Relaxed structures: Ba3FeN3

In Ba3FeN3, one N atom in 12 was replaced by O, P or S. All runs used one cell of 28 atoms, in which the atoms and the lattice relaxed.

Ba3FeN3 (P63/m), spin-polarized, relaxed in PBEsol:
{"group": "P6_3/m", "cell": {"a": 7.906, "c": 5.528}, "sites": [["Ba", "6h", 0.091, 0.3644, 0.25], ["Fe", "2d", "1/3", "2/3", 0.75], ["N", "6h", 0.124, 0.4436, 0.75]]}

O substituting for N in Ba3FeN3 (P63/m), 1 in 12, spin-polarized, relaxed in PBEsol:
28
Lattice="7.8939 -0.0265 0 -3.9699 6.8524 0 0 0 11.0261" pbc="T T T"
Ba 2.49 0.595 1.378
Ba 6.051 1.858 1.378
N 0.747 3.08 1.378
Ba 3.183 4.359 1.378
Fe -0.048 4.57 1.378
O -1.881 4.704 1.378
N 0.882 5.985 1.378
N 3.018 0.826 4.122
N 5.667 2.167 4.121
Fe 3.956 2.257 4.12
N 3.182 3.783 4.131
Ba -2.126 4.963 4.098
Ba 1.425 6.203 4.148
Ba 0.724 2.467 4.155
Ba 2.524 0.606 6.891
Ba 6.086 1.852 6.891
N 0.766 3.039 6.891
Ba 3.237 4.347 6.891
Fe -0.007 4.567 6.891
N -1.715 4.669 6.891
N 0.928 6.001 6.891
Ba 0.724 2.467 9.628
Ba 1.425 6.203 9.635
N 3.018 0.826 9.66
N 5.667 2.167 9.661
Fe 3.956 2.257 9.663
N 3.182 3.783 9.652
Ba -2.126 4.963 9.685

P substituting for N in Ba3FeN3 (P63/m), 1 in 12, spin-polarized, relaxed in PBEsol:
28
Lattice="8.1795 0.0744 0 -4.024 6.8285 0 0 0 11.1698" pbc="T T T"
Ba 2.84 0.842 1.396
Ba 6.52 1.789 1.396
N 0.974 3.005 1.396
Ba 3.387 4.355 1.396
Fe 0.31 4.585 1.396
P -1.774 4.735 1.396
N 1.233 6.038 1.396
N 3.102 0.912 4.243
N 5.766 2.215 4.201
Fe 4.059 2.333 4.231
Ba 0.814 2.546 4.176
N 3.274 3.857 4.232
Ba 1.442 6.258 4.208
Ba -2.35 4.979 4.405
Ba 2.652 0.66 6.981
Ba 6.375 1.933 6.981
N 0.836 3.025 6.981
Ba 3.242 4.348 6.981
Fe 0.047 4.542 6.981
N -1.669 4.61 6.981
N 0.988 5.972 6.981
Ba -2.35 4.979 9.557
N 3.102 0.912 9.719
Fe 4.059 2.333 9.731
N 3.274 3.857 9.73
N 5.766 2.215 9.761
Ba 0.814 2.546 9.787
Ba 1.442 6.258 9.754

S substituting for N in Ba3FeN3 (P63/m), 1 in 12, spin-polarized, relaxed in PBEsol:
28
Lattice="8.1097 0.0364 0 -4.0228 6.827 0 0 0 11.173" pbc="T T T"
Ba 2.741 0.793 1.397
Ba 6.366 1.796 1.397
N 0.858 3.037 1.397
Ba 3.252 4.344 1.397
Fe 0.168 4.584 1.397
S -1.959 4.765 1.397
N 1.079 6.027 1.397
N 3.096 0.872 4.226
N 5.758 2.189 4.195
Fe 4.047 2.299 4.209
Ba 0.795 2.503 4.204
N 3.255 3.817 4.228
Ba 1.445 6.223 4.216
Ba -2.258 4.975 4.367
Ba 2.648 0.646 6.983
Ba 6.319 1.888 6.983
N 0.835 3.015 6.983
Ba 3.263 4.332 6.983
Fe 0.052 4.533 6.983
N -1.663 4.6 6.983
N 0.984 5.969 6.983
Ba -2.258 4.975 9.599
N 3.096 0.872 9.74
N 3.255 3.817 9.739
N 5.758 2.189 9.772
Fe 4.047 2.299 9.757
Ba 0.795 2.503 9.763
Ba 1.445 6.223 9.75
